Computed properties of HfWRu2 (Pmmm)

The starting structure is that of TaRu (P4/mmm), with Ta replaced by equal parts of Hf and W in one ordered arrangement.

Method
The geometry is from PBEsol (VASP, 450 eV cutoff) under symmetry constraints. Single-point runs followed with LAK (VASP). Values from the machine-learned potential SevenNet-l3i5 and PBE (GPAW) follow a separate relaxation.

Computing times, on virtual CPUs of a shared server
Method | k-points | One run
PBEsol (VASP) | 13×11×6 | not given
PBE (GPAW) | 13×11×6 | 2.7 min on 2 CPUs
LAK (VASP) | 13×11×6 | not given
SevenNet-l3i5 | n/a | under 1 s on 1 CPU
One run is the wall time to compute the 4-atom cell from scratch, at fixed geometry with those k-points, plus any analysis of its bands, orbitals and charges, which differs between methods.

A machine-learned potential finds that this structure, once disturbed, distorts and gains at least 41 meV per atom. The density of states is a broadened average over interpolated bands, and can be 20% or more from the value at the Fermi level itself. The Fermi velocity is from interpolated bands, which at times puts it 10 to 20% too low.

Structure
data_HfWRu2
_symmetry_space_group_name_H-M 'Pmmm'
_symmetry_Int_Tables_number 47
_cell_length_a 3.014
_cell_length_b 3.36
_cell_length_c 6.143
_cell_angle_alpha 90
_cell_angle_beta 90
_cell_angle_gamma 90
loop_
_atom_site_label
_atom_site_fract_x
_atom_site_fract_y
_atom_site_fract_z
Ru1 0 0 0.2414
Hf1 0.5 0.5 0.5
W1 0.5 0.5 0

Stability
At 0 K, SevenNet-l3i5 finds it unstable, with imaginary vibration at the zone centre (down to 96i cm⁻¹).

Properties
Property | PBEsol | SevenNet-l3i5 | LAK | PBE
Formation energy (eV/atom) | −0.169 | −0.262 | n/a | −0.160
Volume per atom (Å³) | 15.55 | 16.35 | n/a | 16.12
Bulk modulus (GPa) | n/a | 207 | n/a | n/a
Density of states at E_F (states/eV per atom) | 0.99 | n/a | 0.87 | 1.05
Mean Fermi velocity (10⁵ m/s) | 3.8 | n/a | 4.3 | 3.6

It has no band gap in PBEsol, and the states at the Fermi level are mainly Ru d and W d.